Relaxed structures: TiIrAs

Films of TiIrAs with (110) faces were cut to different thicknesses. Each has the bulk's composition, and bare surfaces. Indices refer to the conventional cell of the ordered crystal (F-43m). The in-plane lattice was held at the bulk's, and all atoms relaxed.

TiIrAs (F-43m), relaxed in r2SCAN+SOC (our DFT code):
{"group": "F-43m", "cell": {"a": 5.899}, "sites": [["As", "4b", 0, 0, 0.5], ["Ir", "4c", 0.25, 0.25, 0.25], ["Ti", "4a", 0, 0, 0]]}

TiIrAs (F-43m), relaxed in r2SCAN-L (VASP):
{"group": "F-43m", "cell": {"a": 5.928}, "sites": [["As", "4b", 0, 0, 0.5], ["Ir", "4c", 0.25, 0.25, 0.25], ["Ti", "4a", 0, 0, 0]]}

The (110) surface of TiIrAs (F-43m), 4.2 Å film, relaxed in r2SCAN (our DFT code):
6
Lattice="5.9009 0 0 0 4.1726 0 0 0 15.0771" pbc="T T F"
As 0.063 2.086 6.395
Ir 4.417 0 6.606
Ti 2.896 2.086 6.634
Ti 5.847 0 8.443
Ir 1.467 2.086 8.471
As 3.013 0 8.682

The (110) surface of TiIrAs (F-43m), 4.2 Å film, relaxed in PBEsol (VASP):
6
Lattice="5.875 0 0 0 4.1543 0 0 0 15.0771" pbc="T T F"
As 0.044 2.077 6.405
Ir 4.404 0 6.612
Ti 2.895 2.077 6.623
Ti 5.833 0 8.455
Ir 1.467 2.077 8.466
As 2.982 0 8.672

The (110) surface of TiIrAs (F-43m), 4.2 Å film, relaxed in r2SCAN+SOC (our DFT code):
6
Lattice="5.8995 0 0 0 4.1716 0 0 0 15.0771" pbc="T T F"
As 0.054 2.086 6.402
Ir 4.42 0 6.612
Ti 2.901 2.086 6.62
Ti 5.851 0 8.457
Ir 1.47 2.086 8.465
As 3.003 0 8.675

The (110) surface of TiIrAs (F-43m), 6.2 Å film, relaxed in r2SCAN (our DFT code):
9
Lattice="5.9009 0 0 0 4.1726 0 0 0 17.1543" pbc="T T F"
As 0.072 2.086 6.386
Ti 2.926 2.086 6.54
Ir 4.388 0 6.653
As 2.889 0 8.577
Ti 5.879 0 8.577
Ir 1.537 2.086 8.577
Ir 4.388 0 10.501
Ti 2.926 2.086 10.614
As 0.072 2.086 10.768

The (110) surface of TiIrAs (F-43m), 6.2 Å film, relaxed in PBEsol (VASP):
9
Lattice="5.875 0 0 0 4.1543 0 0 0 17.1543" pbc="T T F"
As 0.06 2.077 6.403
Ti 2.916 2.077 6.54
Ir 4.377 0 6.649
As 2.879 0 8.577
Ti 5.857 0 8.577
Ir 1.526 2.077 8.577
Ir 4.377 0 10.506
Ti 2.916 2.077 10.614
As 0.06 2.077 10.751

The (110) surface of TiIrAs (F-43m), 6.2 Å film, relaxed in r2SCAN+SOC (our DFT code):
9
Lattice="5.8995 0 0 0 4.1716 0 0 0 17.1543" pbc="T T F"
As 0.066 2.086 6.395
Ti 2.922 2.086 6.534
Ir 4.39 0 6.646
As 2.899 0 8.577
Ti 5.882 0 8.577
Ir 1.537 2.086 8.577
Ir 4.39 0 10.508
Ti 2.922 2.086 10.62
As 0.066 2.086 10.759

The (110) surface of TiIrAs (F-43m), 8.3 Å film, relaxed in r2SCAN (our DFT code):
12
Lattice="5.9009 0 0 0 4.1726 0 0 0 19.2314" pbc="T T F"
As 0.103 2.086 6.369
Ir 4.388 0 6.638
Ti 2.927 2.086 6.568
Ti 5.878 0 8.52
As 2.909 0 8.583
Ir 1.498 2.086 8.598
Ir 4.448 0 10.633
As 5.859 2.086 10.649
Ti 2.928 2.086 10.711
Ir 1.438 2.086 12.593
Ti 5.877 0 12.664
As 3.053 0 12.863

The (110) surface of TiIrAs (F-43m), 8.3 Å film, relaxed in PBEsol (VASP):
12
Lattice="5.875 0 0 0 4.1543 0 0 0 19.2314" pbc="T T F"
As 0.074 2.077 6.392
Ir 4.382 0 6.641
Ti 2.919 2.077 6.569
Ti 5.858 0 8.534
As 2.901 0 8.59
Ir 1.492 2.077 8.59
Ir 4.429 0 10.641
As 5.838 2.077 10.641
Ti 2.92 2.077 10.697
Ir 1.445 2.077 12.59
Ti 5.856 0 12.662
As 3.011 0 12.839

The (110) surface of TiIrAs (F-43m), 8.3 Å film, relaxed in r2SCAN+SOC (our DFT code):
12
Lattice="5.8995 0 0 0 4.1716 0 0 0 19.2314" pbc="T T F"
As 0.093 2.086 6.375
Ir 4.39 0 6.634
Ti 2.926 2.086 6.561
Ti 5.879 0 8.526
As 2.913 0 8.582
Ir 1.498 2.086 8.594
Ir 4.448 0 10.637
As 5.863 2.086 10.649
Ti 2.929 2.086 10.706
Ir 1.44 2.086 12.597
Ti 5.876 0 12.67
As 3.043 0 12.856

The (110) surface of TiIrAs (F-43m), 10.4 Å film, relaxed in r2SCAN (our DFT code):
15
Lattice="5.9009 0 0 0 4.1726 0 0 0 21.3085" pbc="T T F"
As 0.102 2.086 6.361
Ir 4.394 0 6.639
Ti 2.931 2.086 6.557
Ti 5.875 0 8.529
As 2.91 0 8.58
Ir 1.502 2.086 8.585
Ir 4.408 0 10.654
Ti 2.954 2.086 10.654
As 5.89 2.086 10.654
As 2.91 0 12.728
Ir 1.502 2.086 12.723
Ti 5.875 0 12.779
Ir 4.394 0 14.669
Ti 2.931 2.086 14.752
As 0.102 2.086 14.947

The (110) surface of TiIrAs (F-43m), 10.4 Å film, relaxed in PBEsol (VASP):
15
Lattice="5.875 0 0 0 4.1543 0 0 0 21.3085" pbc="T T F"
As 0.076 2.077 6.391
Ir 4.385 0 6.644
Ti 2.921 2.077 6.564
Ti 5.857 0 8.542
As 2.902 0 8.59
Ir 1.496 2.077 8.586
Ir 4.39 0 10.654
Ti 2.942 2.077 10.654
As 5.865 2.077 10.654
As 2.902 0 12.718
Ir 1.496 2.077 12.722
Ti 5.857 0 12.767
Ir 4.385 0 14.664
Ti 2.921 2.077 14.745
As 0.076 2.077 14.918

The (110) surface of TiIrAs (F-43m), 10.4 Å film, relaxed in r2SCAN+SOC (our DFT code):
15
Lattice="5.8995 0 0 0 4.1716 0 0 0 21.3085" pbc="T T F"
As 0.094 2.086 6.368
Ir 4.394 0 6.636
Ti 2.929 2.086 6.552
Ti 5.876 0 8.533
As 2.913 0 8.579
Ir 1.501 2.086 8.583
Ir 4.409 0 10.654
Ti 2.954 2.086 10.654
As 5.891 2.086 10.654
As 2.913 0 12.729
Ir 1.501 2.086 12.725
Ti 5.876 0 12.776
Ir 4.394 0 14.673
Ti 2.929 2.086 14.756
As 0.094 2.086 14.94
